Relaxed structures: MnFeO2

In MnFeO2, every Fe atom was replaced by Cr, Co, Ni or Zn. Each began in the structure of MnFeO2, and the atoms and the lattice relaxed within its symmetry.

MnCrO2 (I41/amd), spin-polarized, relaxed in PBE (GPAW):
{"group": "I4_1/amd", "origin": 2, "cell": {"a": 4.126, "c": 11.187}, "sites": [["Cr", "4b", 0, 0.25, 0.375], ["Mn", "4a", 0, 0.25, 0.875], ["O", "8e", 0, 0.25, 0.1124]]}

MnNiO2 (I41/amd), spin-polarized, relaxed in PBE (GPAW):
{"group": "I4_1/amd", "origin": 2, "cell": {"a": 4.358, "c": 8.478}, "sites": [["Mn", "4a", 0, 0.25, 0.875], ["Ni", "4b", 0, 0.25, 0.375], ["O", "8e", 0, 0.25, 0.1268]]}
